Relaxed structures from a DFT study of interstitial Fe in ZnSe (F-43m)

They can include metastable forms and reference structures, such as a clean host or a free molecule. Learned potentials proposed many of the starting structures, and made any amorphous part.

A periodic cell (FeSe27Zn27, charge +2, atomic moments summing to 3.8 μB), relaxed in r2SCAN:
55
Lattice="-8.4998 0 8.4998 0 8.4998 8.4998 -8.4998 8.4998 0" pbc="T T T"
Zn -5.7 5.698 0.015
Zn -8.498 8.501 0.002
Zn -2.796 0.042 2.804
Zn -5.663 2.851 2.842
Zn -8.487 5.705 2.801
Zn -2.837 5.658 2.844
Zn -5.702 8.477 2.808
Zn -8.502 11.308 2.813
Se -4.249 4.246 4.252
Se -7.081 7.066 4.257
Se -9.913 9.925 4.261
Zn -8.506 8.493 5.622
Zn -5.704 0.043 5.698
Zn -8.495 2.809 5.692
Zn -2.839 2.852 5.661
Zn -5.662 5.657 5.659
Zn -0.008 5.702 5.698
Zn -11.227 5.809 5.744
Zn -2.8 8.479 5.695
Zn -5.804 11.186 5.786
Se -7.08 4.243 7.079
Se -9.867 7.119 7.139
Se -4.251 7.065 7.081
Se -7.142 9.84 7.149
Se -12.745 9.927 7.087
Se -9.916 12.745 7.083
Zn -11.303 2.814 8.508
Zn -5.697 2.816 8.494
Zn -8.503 5.614 8.499
Zn -2.802 5.698 8.489
Zn -11.382 8.495 8.497
Zn -5.615 8.496 8.507
Zn -8.502 11.378 8.503
Se -9.917 4.241 9.928
Se -12.746 7.065 9.924
Se -7.141 7.126 9.861
Se -9.862 9.845 9.862
Se -15.583 9.905 9.915
Se -4.252 9.927 9.919
Se -7.08 12.744 9.921
Se -9.918 15.588 9.915
Se -12.746 12.742 9.998
Zn -5.775 5.821 11.249
Zn -11.199 11.197 11.226
Zn -8.499 8.498 11.383
Se -7.085 9.925 12.744
Se -9.948 12.741 12.742
Se -9.916 7.066 12.75
Se -12.752 9.931 12.754
Se -15.53 12.739 12.76
Fe -12.755 12.72 12.755
Se -12.751 15.577 12.75
Se -12.756 12.738 15.513
Se -9.913 9.904 15.59
Se -15.579 15.588 15.587

A periodic cell (FeSe27Zn27, charge +4), relaxed in r2SCAN:
55
Lattice="-8.4998 0 8.4998 0 8.4998 8.4998 -8.4998 8.4998 0" pbc="T T T"
Zn -0.176 0.183 0.175
Zn -2.628 2.622 0.228
Zn -5.688 5.7 0.243
Zn -0.224 2.627 2.64
Zn -2.671 0.182 2.676
Zn -5.679 2.874 2.882
Zn -8.473 5.666 2.883
Zn -2.889 5.666 2.89
Zn -5.673 8.461 2.9
Se -4.264 4.242 4.273
Se -7.083 7.061 4.276
Se -9.915 9.903 4.325
Zn -5.686 0.25 5.684
Zn -8.478 2.882 5.674
Zn -2.879 2.872 5.688
Zn -11.123 5.701 5.674
Zn -5.673 5.659 5.68
Zn -0.249 5.697 5.683
Zn -8.457 8.459 5.691
Zn -2.898 8.462 5.674
Zn -5.68 11.137 5.674
Se -7.085 4.246 7.091
Se -9.901 7.112 7.136
Se -4.267 7.061 7.089
Se -12.731 9.934 7.136
Se -7.111 9.903 7.119
Se -9.943 12.722 7.12
Zn -5.675 2.879 8.484
Zn -8.465 5.668 8.469
Zn -2.879 5.666 8.479
Zn -11.324 8.524 8.539
Zn -5.681 8.461 8.461
Zn -8.517 11.331 8.523
Se -9.926 4.302 9.93
Se -7.131 7.117 9.903
Se -15.538 9.907 9.944
Se -9.932 9.938 9.93
Se -4.314 9.906 9.92
Se -12.742 12.728 9.918
Se -7.112 12.722 9.948
Se -9.92 15.532 9.929
Se -12.726 7.112 9.961
Zn -5.677 5.7 11.122
Zn -8.539 8.529 11.321
Zn -11.337 11.336 11.338
Se -9.959 7.117 12.725
Se -12.738 9.903 12.741
Se -7.131 9.937 12.729
Se -9.912 12.729 12.745
Se -12.816 15.541 12.82
Se -15.463 12.904 12.901
Fe -14.198 14.316 14.164
Se -12.921 12.926 15.44
Se -9.938 9.91 15.537
Se -15.546 15.535 15.545

A periodic cell (FeSe27Zn27, charge +4, atomic moments summing to 3.7 μB), relaxed in r2SCAN:
55
Lattice="-8.4998 0 8.4998 0 8.4998 8.4998 -8.4998 8.4998 0" pbc="T T T"
Zn -0.149 0.153 0.148
Zn -2.732 2.736 0.131
Zn -5.689 5.687 0.198
Zn -2.703 0.155 2.704
Zn -0.133 2.735 2.732
Zn -5.678 2.876 2.873
Zn -8.489 5.683 2.873
Zn -2.875 5.68 2.875
Zn -5.684 8.494 2.874
Se -4.267 4.253 4.273
Se -7.089 7.075 4.271
Se -9.924 9.921 4.305
Zn -5.68 0.198 5.678
Zn -8.488 2.876 5.678
Zn -2.872 2.874 5.684
Zn -11.162 5.689 5.667
Zn -5.679 5.684 5.681
Zn -0.2 5.686 5.687
Zn -8.486 8.493 5.677
Zn -2.873 8.495 5.684
Zn -5.68 11.167 5.676
Se -7.089 4.251 7.092
Se -9.909 7.105 7.12
Se -4.266 7.074 7.093
Se -12.739 9.934 7.122
Se -7.116 9.899 7.12
Se -9.946 12.73 7.121
Zn -5.679 2.873 8.491
Zn -8.485 5.68 8.486
Zn -2.871 5.683 8.492
Zn -11.335 8.53 8.525
Zn -5.673 8.494 8.488
Zn -8.523 11.343 8.525
Se -9.929 4.29 9.931
Se -7.118 7.107 9.909
Se -15.558 9.921 9.938
Se -9.928 9.915 9.929
Se -4.301 9.922 9.928
Se -12.74 12.728 9.914
Se -7.117 12.729 9.95
Se -9.924 15.548 9.93
Se -12.739 7.106 9.952
Zn -5.67 5.687 11.161
Zn -8.525 8.532 11.333
Zn -11.334 11.342 11.333
Se -9.95 7.108 12.74
Se -12.738 9.899 12.74
Se -7.12 9.936 12.738
Se -9.912 12.728 12.741
Se -15.57 12.771 12.788
Se -12.783 15.563 12.785
Fe -14.176 14.17 14.181
Se -9.934 9.924 15.558
Se -12.784 12.769 15.573
Se -15.572 15.558 15.573

A periodic cell (FeSe27Zn27, atomic moments summing to 2.1 μB), relaxed in r2SCAN:
55
Lattice="-8.4998 0 8.4998 0 8.4998 8.4998 -8.4998 8.4998 0" pbc="T T T"
Zn -0.014 0.026 0.012
Zn -2.782 2.786 0.026
Zn -5.708 5.707 0.05
Zn -2.772 0.021 2.773
Zn -5.66 2.832 2.833
Zn -0.022 2.786 2.783
Zn -8.48 5.659 2.833
Zn -2.834 5.666 2.835
Zn -5.66 8.484 2.836
Se -4.245 4.24 4.248
Se -7.079 7.074 4.251
Se -9.909 9.903 4.254
Zn -5.695 0.056 5.697
Zn -8.486 2.84 5.66
Zn -2.831 2.832 5.663
Zn -5.663 5.663 5.664
Zn -0.051 5.705 5.707
Zn -8.495 8.488 5.675
Zn -2.838 8.486 5.661
Se -7.08 4.245 7.083
Se -9.923 7.051 7.06
Se -4.248 7.074 7.083
Se -12.736 9.918 7.095
Se -7.065 9.905 7.07
Se -9.919 12.733 7.093
Zn -5.659 2.838 8.487
Zn -8.491 5.679 8.497
Zn -2.833 5.659 8.482
Zn -11.318 8.487 8.487
Zn -5.674 8.486 8.5
Zn -8.488 11.321 8.49
Se -9.91 4.247 9.915
Se -7.051 7.047 9.933
Se -12.739 7.088 9.923
Se -15.563 9.909 9.917
Se -9.899 9.893 9.906
Se -4.249 9.903 9.914
Se -12.718 12.72 9.883
Se -7.089 12.733 9.922
Se -9.904 15.557 9.906
Zn -8.482 8.485 11.321
Zn -11.325 11.328 11.327
Zn -14.096 14.116 11.309
Se -9.922 7.089 12.742
Se -12.725 9.877 12.725
Se -7.092 9.92 12.74
Se -9.88 12.723 12.72
Se -15.71 12.763 12.767
Se -12.759 15.705 12.762
Fe -13.741 13.703 13.763
Zn -14.13 11.275 14.126
Zn -11.296 14.126 14.103
Se -9.915 9.911 15.565
Se -15.602 15.608 15.603
Se -12.764 12.763 15.719

A periodic cell (FeSe27Zn27, atomic moments summing to 3.5 μB), relaxed in r2SCAN:
55
Lattice="-8.4998 0 8.4998 0 8.4998 8.4998 -8.4998 8.4998 0" pbc="T T T"
Zn -2.805 0.036 2.809
Zn -5.662 2.844 2.833
Zn -8.453 5.7 2.805
Se -4.247 4.248 4.25
Se -7.07 7.097 4.255
Se -9.908 9.921 4.255
Zn -8.543 8.463 5.643
Zn -5.673 0.028 5.674
Zn -8.47 2.83 5.67
Zn -2.832 2.844 5.662
Zn -11.279 5.713 5.654
Zn -5.661 5.677 5.66
Zn -5.835 11.179 5.835
Se -7.076 4.259 7.079
Se -9.929 7.059 7.11
Se -4.252 7.096 7.073
Se -12.739 9.916 7.076
Se -9.902 12.741 7.073
Se -7.179 9.803 7.185
Zn -8.497 0.016 8.497
Zn -5.67 2.829 8.469
Zn -8.501 5.637 8.504
Zn -14.175 5.683 8.497
Zn -2.801 5.701 8.453
Zn -11.367 8.499 8.498
Zn -5.639 8.462 8.545
Zn -8.535 11.359 8.536
Se -12.73 12.756 9.835
Se -9.919 4.243 9.924
Se -12.753 7.079 9.921
Se -7.103 7.059 9.933
Se -15.573 9.923 9.905
Se -9.922 9.88 9.926
Se -4.251 9.92 9.912
Se -7.071 12.742 9.906
Se -9.904 15.587 9.908
Zn -11.334 5.675 11.335
Zn -5.649 5.71 11.283
Zn -14.168 8.52 11.326
Zn -16.99 11.328 11.327
Zn -11.264 11.354 11.264
Zn -8.497 8.498 11.367
Se -7.074 9.916 12.742
Se -9.836 12.757 12.732
Se -12.739 15.639 12.744
Se -9.918 7.079 12.756
Se -12.78 9.941 12.782
Se -15.571 12.71 12.791
Fe -12.821 12.663 12.825
Zn -8.493 5.682 14.176
Zn -11.326 8.521 14.168
Se -9.902 9.924 15.576
Se -12.788 12.712 15.575
Se -15.58 15.596 15.583
Zn -11.325 11.33 16.993

A periodic cell (FeSe27Zn27, charge -2), relaxed in r2SCAN:
55
Lattice="-8.4998 0 8.4998 0 8.4998 8.4998 -8.4998 8.4998 0" pbc="T T T"
Zn -11.271 8.496 2.784
Se -4.207 4.212 4.212
Se -7.055 7.025 4.203
Se -9.858 9.879 4.229
Zn -5.649 0.059 5.644
Zn -5.632 5.639 5.637
Zn -8.48 8.42 5.649
Zn -11.285 11.31 5.645
Zn -5.744 11.19 5.741
Se -9.903 7.015 7.021
Se -7.049 4.21 7.054
Se -4.201 7.03 7.062
Se -7.117 9.795 7.124
Se -12.69 9.888 7.066
Se -9.847 12.704 7.052
Zn -11.275 14.113 8.449
Zn -8.465 0.006 8.458
Zn -14.141 5.687 8.51
Zn -8.469 5.658 8.479
Zn -5.642 8.424 8.493
Zn -11.198 8.503 8.494
Zn -8.541 11.213 8.54
Zn -14.096 11.333 8.469
Se -12.64 12.687 9.813
Se -7.046 12.703 9.846
Se -9.873 4.188 9.884
Se -7.013 7.014 9.916
Se -12.692 7.076 9.89
Se -15.523 9.88 9.879
Se -4.213 9.881 9.869
Se -9.864 15.556 9.868
Se -9.966 9.932 9.967
Zn -8.493 8.505 11.197
Zn -11.283 5.644 11.282
Zn -14.115 8.446 11.302
Zn -16.932 11.281 11.307
Zn -5.64 11.311 11.286
Zn -13.999 14.102 11.306
Zn -8.444 14.111 11.27
Zn -12.272 12.135 12.276
Se -9.812 12.701 12.646
Se -15.718 12.882 12.623
Se -9.892 7.08 12.691
Se -7.068 9.896 12.691
Se -12.738 15.712 12.728
Se -12.788 9.752 12.783
Fe -13.698 13.354 13.708
Zn -11.3 14.12 14
Zn -8.52 5.687 14.134
Zn -11.306 8.452 14.114
Zn -8.471 11.339 14.098
Se -9.881 9.887 15.522
Se -15.552 15.579 15.548
Se -12.611 12.893 15.72
Zn -11.301 11.289 16.938

A periodic cell (FeSe27Zn27, charge -2, atomic moments summing to 2 μB), relaxed in r2SCAN:
55
Lattice="-8.4998 0 8.4998 0 8.4998 8.4998 -8.4998 8.4998 0" pbc="T T T"
Zn -5.679 5.719 0.067
Zn -8.411 5.658 2.762
Zn -8.489 11.296 2.808
Se -4.212 4.212 4.212
Se -7.04 7.054 4.21
Se -9.879 9.861 4.237
Zn -5.631 5.641 5.633
Zn -11.296 11.305 5.65
Zn -5.667 0.088 5.66
Zn -0.067 5.722 5.668
Zn -8.493 8.414 5.661
Zn -5.711 11.187 5.694
Se -9.921 6.963 6.992
Se -4.21 7.054 7.047
Se -7.043 4.211 7.051
Se -7.108 9.82 7.106
Se -12.689 9.878 7.073
Se -9.865 12.709 7.052
Zn -2.771 5.651 8.419
Zn -14.103 11.321 8.448
Zn -8.488 0.03 8.482
Zn -11.289 2.805 8.492
Zn -8.453 5.67 8.464
Zn -5.661 8.419 8.495
Zn -11.191 8.48 8.467
Zn -8.539 11.232 8.531
Se -12.577 12.639 9.714
Se -9.877 4.226 9.891
Se -6.977 6.958 9.934
Se -12.697 7.101 9.899
Se -15.539 9.912 9.897
Se -9.931 9.887 9.931
Se -4.229 9.87 9.875
Se -7.056 12.705 9.864
Se -9.886 15.577 9.887
Zn -8.467 8.478 11.187
Zn -11.3 5.667 11.299
Zn -14.118 8.477 11.307
Zn -5.65 11.306 11.292
Zn -13.928 13.964 11.277
Zn -11.323 16.984 11.319
Zn -12.179 12.174 12.199
Se -9.701 12.659 12.584
Se -9.905 7.109 12.698
Se -7.076 9.883 12.688
Se -15.787 12.849 12.702
Se -12.768 9.792 12.756
Se -12.781 15.721 12.782
Fe -13.624 13.387 13.671
Zn -11.254 13.981 13.944
Zn -11.32 8.486 14.117
Zn -8.446 11.327 14.103
Se -9.895 9.916 15.534
Se -15.578 15.603 15.575
Se -12.704 12.847 15.807

A periodic cell (FeSe27Zn27, charge -1, atomic moments summing to 1.2 μB), relaxed in r2SCAN:
55
Lattice="-8.4998 0 8.4998 0 8.4998 8.4998 -8.4998 8.4998 0" pbc="T T T"
Zn -8.494 11.253 2.762
Se -4.208 4.212 4.211
Se -7.05 7.031 4.206
Se -9.883 9.863 4.229
Zn -5.651 0.056 5.649
Zn -5.629 5.635 5.631
Zn -8.465 8.438 5.637
Zn -11.293 11.317 5.646
Zn -5.739 11.179 5.72
Se -9.878 7.051 7.048
Se -9.855 12.71 7.049
Se -7.043 4.209 7.051
Se -4.206 7.033 7.056
Se -7.119 9.832 7.119
Se -12.692 9.885 7.062
Zn -11.273 14.125 8.445
Zn -11.253 2.765 8.495
Zn -14.14 5.687 8.523
Zn -8.451 5.655 8.461
Zn -5.636 8.442 8.469
Zn -11.207 8.529 8.511
Zn -8.551 11.237 8.548
Zn -14.114 11.309 8.456
Se -12.656 12.682 9.802
Se -9.875 4.223 9.887
Se -7.034 7.047 9.892
Se -12.693 7.085 9.892
Se -15.534 9.875 9.88
Se -4.222 9.871 9.882
Se -7.048 12.708 9.855
Se -9.875 15.551 9.877
Se -9.971 9.955 9.974
Zn -8.508 8.528 11.206
Zn -14.06 14.089 11.205
Zn -11.301 5.662 11.301
Zn -14.124 8.456 11.303
Zn -5.646 11.319 11.293
Zn -8.442 14.126 11.27
Zn -11.294 16.97 11.289
Zn -12.198 12.131 12.207
Se -15.721 12.836 12.617
Se -9.893 7.09 12.696
Se -7.062 9.889 12.694
Se -9.796 12.696 12.666
Se -12.787 9.793 12.783
Se -12.756 15.627 12.76
Fe -13.663 13.378 13.68
Zn -8.526 5.69 14.138
Zn -11.308 8.46 14.125
Zn -8.455 11.315 14.116
Zn -11.194 14.107 14.071
Se -9.878 9.88 15.533
Se -15.55 15.565 15.55
Se -12.611 12.84 15.723
Zn -16.968 16.987 16.963

A periodic cell (FeSe27Zn27, charge +1, atomic moments summing to 2.9 μB), relaxed in r2SCAN:
55
Lattice="-8.4998 0 8.4998 0 8.4998 8.4998 -8.4998 8.4998 0" pbc="T T T"
Zn -0.004 0.002 0.003
Zn -2.817 2.815 0.025
Zn -5.694 5.692 0.026
Zn -2.816 0.023 2.818
Zn -5.67 2.844 2.841
Zn -0.021 2.815 2.819
Zn -2.841 5.668 2.843
Zn -5.682 8.509 2.827
Se -7.08 7.072 4.247
Se -4.253 4.245 4.254
Se -9.921 9.915 4.261
Zn -8.495 8.502 5.633
Zn -5.695 0.026 5.695
Zn -2.841 2.843 5.667
Zn -5.668 5.666 5.664
Zn -0.024 5.69 5.693
Zn -2.827 8.506 5.682
Zn -5.745 11.311 5.744
Zn -11.299 5.761 5.757
Se -7.081 4.238 7.079
Se -9.876 7.094 7.108
Se -4.249 7.072 7.08
Se -12.749 9.918 7.091
Se -7.09 9.878 7.096
Se -9.923 12.741 7.091
Zn -5.682 2.826 8.505
Zn -8.497 5.629 8.503
Zn -2.825 5.682 8.503
Zn -11.366 8.483 8.484
Zn -5.63 8.501 8.499
Zn -8.476 11.363 8.478
Se -9.837 9.832 9.845
Se -9.922 4.249 9.928
Se -12.751 7.082 9.929
Se -7.095 7.088 9.885
Se -15.591 9.911 9.918
Se -4.257 9.916 9.927
Se -7.091 12.745 9.929
Se -9.921 15.583 9.919
Se -12.728 12.724 9.952
Zn -11.201 11.192 11.191
Zn -5.741 5.742 11.302
Zn -8.513 14.182 11.325
Zn -8.477 8.477 11.368
Se -12.732 9.948 12.738
Se -15.608 12.748 12.75
Fe -12.687 12.738 12.724
Se -9.96 12.725 12.732
Se -9.924 7.081 12.753
Se -7.09 9.92 12.754
Se -12.751 15.605 12.754
Zn -8.514 11.327 14.18
Se -9.919 9.911 15.593
Se -12.746 12.748 15.615
Se -15.589 15.581 15.591

A periodic cell (FeSe27Zn27, charge +3, atomic moments summing to 4.5 μB), relaxed in r2SCAN:
55
Lattice="-8.4998 0 8.4998 0 8.4998 8.4998 -8.4998 8.4998 0" pbc="T T T"
Zn -2.729 2.732 0.133
Zn -0.151 0.157 0.15
Zn -5.685 5.69 0.203
Zn -2.7 0.159 2.701
Zn -0.135 2.731 2.728
Zn -5.676 2.874 2.875
Zn -8.484 5.68 2.877
Zn -2.876 5.67 2.877
Zn -5.685 8.48 2.879
Se -4.266 4.255 4.272
Se -7.088 7.076 4.275
Se -9.921 9.921 4.305
Zn -5.679 0.205 5.678
Zn -8.488 2.874 5.682
Zn -2.873 2.872 5.68
Zn -11.156 5.693 5.67
Zn -5.678 5.671 5.682
Zn -0.204 5.689 5.682
Zn -8.482 8.481 5.678
Zn -2.877 8.482 5.683
Zn -5.681 11.159 5.676
Se -7.09 4.255 7.093
Se -9.909 7.111 7.126
Se -4.268 7.078 7.091
Se -12.738 9.939 7.124
Se -7.115 9.904 7.119
Se -9.944 12.734 7.119
Zn -5.682 2.873 8.489
Zn -8.484 5.671 8.485
Zn -2.875 5.68 8.486
Zn -11.333 8.527 8.529
Zn -5.674 8.482 8.483
Zn -8.522 11.337 8.523
Se -9.929 4.293 9.932
Se -7.123 7.114 9.911
Se -15.557 9.921 9.94
Se -9.929 9.928 9.929
Se -4.301 9.922 9.925
Se -12.741 12.732 9.916
Se -7.115 12.733 9.947
Se -9.924 15.547 9.929
Se -12.735 7.111 9.953
Zn -5.673 5.691 11.155
Zn -8.529 8.529 11.331
Zn -11.336 11.335 11.335
Se -9.95 7.114 12.735
Se -12.74 9.902 12.741
Se -7.121 9.941 12.738
Se -9.914 12.733 12.742
Se -15.569 12.778 12.788
Se -12.784 15.566 12.786
Fe -14.175 14.169 14.181
Se -9.936 9.923 15.557
Se -12.783 12.775 15.573
Se -15.57 15.561 15.572

A periodic cell (FeSe27Zn27, charge +2, atomic moments summing to 3.7 μB), relaxed in r2SCAN:
55
Lattice="-8.4998 0 8.4998 0 8.4998 8.4998 -8.4998 8.4998 0" pbc="T T T"
Zn -2.784 2.798 0.026
Zn -8.472 8.487 0.016
Zn -5.493 2.803 2.845
Zn -2.782 5.612 2.838
Zn -8.477 5.775 2.839
Zn -11.287 8.49 2.837
Zn -5.658 8.485 2.832
Zn -8.473 11.294 2.838
Se -4.207 4.231 4.279
Se -7.039 7.059 4.272
Se -9.884 9.876 4.254
Zn -11.286 11.297 5.649
Zn -8.474 14.111 5.649
Zn -5.635 5.646 5.683
Zn -8.472 8.488 5.656
Zn -2.816 8.457 5.678
Zn -5.663 11.297 5.654
Zn -8.475 2.806 5.8
Zn -11.413 5.74 5.773
Zn -14.047 8.38 5.754
Se -7.042 4.229 7.103
Se -9.861 7.041 7.092
Se -4.231 7.051 7.089
Se -12.721 9.9 7.085
Se -7.046 9.865 7.082
Se -9.909 12.726 7.076
Zn -14.027 5.742 8.393
Zn -11.397 8.379 8.415
Zn -8.482 11.303 8.378
Zn -8.476 5.615 8.531
Zn -5.641 8.459 8.5
Zn -14.165 11.291 8.517
Zn -11.321 14.15 8.489
Se -9.885 4.201 9.928
Se -7.049 7.035 9.911
Se -15.561 9.875 9.923
Se -9.913 9.869 9.916
Se -4.212 9.859 9.905
Se -12.749 12.734 9.892
Se -7.031 12.716 9.921
Se -9.908 15.559 9.899
Se -12.717 7.038 9.952
Zn -8.478 8.349 11.342
Zn -11.467 11.316 11.336
Fe -8.468 11.312 11.318
Zn -14.17 14.117 11.338
Se -12.724 15.541 12.722
Se -9.903 7.031 12.771
Se -12.738 9.857 12.772
Se -7.046 9.871 12.766
Se -15.562 12.701 12.752
Se -9.906 12.709 12.75
Se -9.904 9.861 15.597
Se -12.718 12.677 15.588
Se -15.582 15.542 15.58

A periodic cell (FeSe27Zn27, charge +2, atomic moments summing to 3.7 μB), relaxed in r2SCAN:
55
Lattice="-8.4998 0 8.4998 0 8.4998 8.4998 -8.4998 8.4998 0" pbc="T T T"
Zn -8.494 11.302 2.808
Se -4.274 4.184 4.202
Se -7.1 7.071 4.202
Se -9.902 9.869 4.215
Zn -5.829 5.642 5.644
Fe -2.999 5.664 5.642
Zn -8.524 8.453 5.647
Zn -11.314 11.182 5.664
Se -7.105 9.899 7.035
Se -7.101 4.193 7.076
Se -9.924 7.042 7.056
Se -4.271 7.081 7.098
Se -12.764 9.875 7.074
Se -9.91 12.733 7.052
Zn -8.521 5.642 8.455
Zn -11.331 8.46 8.456
Zn -14.174 11.297 8.487
Zn -8.449 11.261 8.544
Zn -8.494 16.979 8.489
Zn -5.824 8.616 8.617
Zn -11.33 14.126 8.61
Se -9.898 4.199 9.879
Se -7.102 7.024 9.91
Se -12.754 7.066 9.889
Se -15.59 9.887 9.894
Se -9.95 9.892 9.889
Se -4.227 9.884 9.903
Se -12.773 12.704 9.909
Se -7.089 12.754 9.887
Se -9.909 15.565 9.909
Zn -11.298 5.665 11.182
Zn -8.436 8.573 11.228
Zn -5.798 11.199 11.199
Zn -14.175 8.489 11.291
Zn -11.34 11.327 11.326
Zn -14.157 14.14 11.335
Zn -8.531 14.138 11.328
Zn -11.34 16.952 11.337
Se -9.896 7.043 12.749
Se -12.77 9.892 12.71
Se -15.569 12.694 12.718
Se -9.927 12.718 12.73
Se -12.75 15.542 12.734
Se -7.09 9.876 12.765
Zn -11.323 8.611 14.127
Zn -14.147 11.325 14.147
Zn -8.532 11.323 14.142
Zn -16.857 14.149 14.148
Zn -11.338 14.136 14.144
Zn -14.148 16.951 14.146
Se -9.902 9.892 15.583
Se -12.747 12.716 15.561
Se -15.561 15.569 15.591
Zn -11.338 11.328 16.958
Zn -14.136 14.142 16.962

A periodic cell (FeSe27Zn27, charge +1, atomic moments summing to 2.9 μB), relaxed in r2SCAN:
55
Lattice="-8.4998 0 8.4998 0 8.4998 8.4998 -8.4998 8.4998 0" pbc="T T T"
Zn -5.656 5.691 0.035
Zn -2.826 0.017 2.844
Zn -5.654 2.873 2.864
Zn -8.476 5.694 2.861
Zn -2.824 5.711 2.887
Zn -8.659 11.196 2.979
Se -4.233 4.267 4.287
Se -7.069 7.103 4.285
Se -9.972 9.854 4.385
Zn -5.688 0.041 5.715
Zn -8.499 2.845 5.683
Zn -2.849 2.89 5.738
Zn -11.295 5.657 5.72
Zn -5.631 5.714 5.685
Zn -8.449 8.493 5.745
Se -7.067 4.271 7.103
Se -9.917 7.103 7.135
Se -4.23 7.109 7.112
Se -12.73 9.914 7.127
Se -7.061 9.96 7.104
Se -9.881 12.776 7.101
Zn -8.5 0.021 8.513
Zn -11.324 2.841 8.513
Zn -8.501 5.731 8.5
Zn -2.789 5.719 8.496
Zn -5.624 8.563 8.498
Zn -14.112 11.333 8.486
Zn -8.477 11.376 8.53
Zn -11.319 8.526 8.57
Se -7.052 7.135 9.948
Se -9.889 9.946 9.942
Se -9.899 4.253 9.973
Se -12.737 7.092 9.952
Se -15.585 9.941 9.98
Se -4.23 9.943 9.959
Se -12.704 12.779 9.953
Se -7.065 12.772 9.951
Se -9.895 15.604 9.953
Fe -7.093 4.24 10.159
Zn -14.131 8.516 11.382
Zn -8.495 8.553 11.377
Zn -11.293 11.343 11.381
Zn -13.996 14.343 11.373
Se -15.578 12.758 12.72
Se -9.905 7.125 12.774
Se -12.723 9.935 12.775
Se -7.061 9.944 12.782
Se -9.89 12.773 12.778
Se -12.688 15.638 12.851
Zn -8.495 5.717 14.168
Zn -11.319 8.534 14.199
Zn -14.133 11.361 14.172
Se -9.897 9.936 15.611
Se -12.739 12.769 15.619
Se -15.572 15.593 15.613

A periodic cell (FeSe27Zn27, charge +1, atomic moments summing to 2.9 μB), relaxed in r2SCAN:
55
Lattice="-8.4998 0 8.4998 0 8.4998 8.4998 -8.4998 8.4998 0" pbc="T T T"
Zn -2.852 0.027 2.827
Zn -0.026 2.838 2.82
Zn -8.507 5.701 2.839
Zn -2.851 5.664 2.811
Se -4.288 4.29 4.225
Se -7.1 7.112 4.248
Se -9.933 9.923 4.248
Zn -2.86 2.876 5.573
Zn -5.699 5.697 5.658
Zn -8.516 8.527 5.665
Zn -5.675 11.337 5.671
Se -12.931 9.969 6.915
Se -7.13 4.286 7.062
Se -9.924 7.078 7.068
Se -4.283 7.11 7.065
Se -7.103 9.928 7.085
Se -9.967 12.751 7.111
Zn -8.519 0.029 8.494
Zn -5.771 2.877 8.484
Zn -8.541 5.665 8.499
Zn -2.852 5.782 8.498
Zn -11.35 8.376 8.497
Zn -5.681 8.53 8.498
Fe -11.368 10.803 8.481
Zn -2.853 11.334 8.498
Zn -8.429 11.385 8.507
Se -9.939 4.242 9.911
Se -12.778 7.08 9.926
Se -7.084 7.06 9.891
Se -15.598 9.925 9.911
Se -4.272 9.921 9.92
Se -12.739 12.753 9.882
Se -7.071 12.787 9.938
Se -9.918 15.613 9.929
Se -9.79 9.975 10.059
Zn -5.713 5.671 11.347
Zn -14.184 8.528 11.332
Zn -5.677 11.34 11.329
Zn -8.435 8.372 11.418
Zn -11.341 11.384 11.416
Se -12.762 9.926 12.745
Se -7.107 9.916 12.744
Se -15.601 12.729 12.75
Se -12.751 15.551 12.723
Se -9.959 7.058 12.769
Se -9.914 12.79 12.773
Zn -8.502 5.671 14.14
Zn -5.79 8.358 14.06
Zn -11.351 8.53 14.17
Zn -8.528 11.341 14.168
Zn -11.357 14.164 14.183
Se -9.929 9.922 15.579
Se -12.765 12.742 15.585
Se -15.623 15.55 15.601
Zn -14.163 14.164 16.996

A periodic cell (FeSe27Zn27, atomic moments summing to 2.1 μB), relaxed in r2SCAN:
55
Lattice="-8.4998 0 8.4998 0 8.4998 8.4998 -8.4998 8.4998 0" pbc="T T T"
Zn -2.824 0.011 2.828
Zn -5.667 2.838 2.834
Zn -2.833 5.668 2.835
Zn -5.674 8.497 2.827
Zn -8.497 11.329 2.838
Se -4.25 4.245 4.253
Se -7.082 7.073 4.252
Se -9.914 9.912 4.256
Zn -5.672 0.011 5.678
Zn -2.832 2.838 5.667
Zn -11.301 5.712 5.697
Zn -5.667 5.669 5.669
Zn -8.502 8.496 5.653
Zn -2.825 8.497 5.674
Zn -5.709 11.291 5.709
Zn -8.5 14.168 5.683
Se -7.079 4.237 7.084
Se -9.904 7.081 7.099
Se -4.245 7.072 7.085
Se -12.744 9.915 7.086
Se -7.092 9.888 7.099
Se -9.914 12.737 7.089
Zn -8.5 0.007 8.501
Zn -8.5 5.645 8.501
Zn -11.351 8.498 8.501
Zn -5.648 8.495 8.503
Zn -14.164 11.328 8.504
Zn -8.5 11.342 8.502
Zn -2.835 11.33 8.5
Zn -11.318 14.17 8.502
Zn -5.68 14.171 8.501
Se -9.917 4.239 9.922
Se -12.75 7.072 9.92
Se -7.098 7.085 9.908
Se -15.583 9.912 9.919
Se -9.906 9.891 9.909
Se -4.252 9.912 9.919
Se -12.739 12.746 9.899
Se -7.084 12.738 9.917
Se -9.912 15.584 9.917
Zn -5.7 5.715 11.298
Zn -11.296 11.296 11.299
Zn -8.498 14.171 11.322
Zn -8.501 8.5 11.354
Se -7.081 9.912 12.75
Se -9.895 12.749 12.744
Se -9.915 7.071 12.755
Se -12.75 9.888 12.751
Se -15.602 12.749 12.76
Fe -12.771 12.792 12.753
Se -12.75 15.619 12.752
Zn -8.499 11.329 14.166
Se -9.915 9.914 15.585
Se -12.758 12.75 15.604
Se -15.585 15.584 15.588
